Relaxed structures: RbSrLaTeO6

Hydrostatic pressure was applied to RbSrLaTeO6. The atoms and the lattice relaxed at each pressure.

RbSrLaTeO6 (F-43m), at 1.5 GPa, relaxed in PBE (VASP):
{"group": "F-43m", "cell": {"a": 8.586}, "sites": [["La", "4a", 0, 0, 0], ["O", "24f", 0, 0, 0.2727], ["Rb", "4d", 0.25, 0.25, 0.75], ["Sr", "4c", 0.25, 0.25, 0.25], ["Te", "4b", 0, 0, 0.5]]}

RbSrLaTeO6 (F-43m), at 3 GPa, relaxed in PBE (VASP):
{"group": "F-43m", "cell": {"a": 8.552}, "sites": [["La", "4a", 0, 0, 0], ["O", "24f", 0, 0, 0.2725], ["Rb", "4d", 0.25, 0.25, 0.75], ["Sr", "4c", 0.25, 0.25, 0.25], ["Te", "4b", 0, 0, 0.5]]}

RbSrLaTeO6 (F-43m), at 4.5 GPa, relaxed in PBE (VASP):
{"group": "F-43m", "cell": {"a": 8.519}, "sites": [["La", "4a", 0, 0, 0], ["O", "24f", 0, 0, 0.2723], ["Rb", "4d", 0.25, 0.25, 0.75], ["Sr", "4c", 0.25, 0.25, 0.25], ["Te", "4b", 0, 0, 0.5]]}

RbSrLaTeO6 (F-43m), at 6 GPa, relaxed in PBE (VASP):
{"group": "F-43m", "cell": {"a": 8.488}, "sites": [["La", "4a", 0, 0, 0], ["O", "24f", 0, 0, 0.2721], ["Rb", "4d", 0.25, 0.25, 0.75], ["Sr", "4c", 0.25, 0.25, 0.25], ["Te", "4b", 0, 0, 0.5]]}
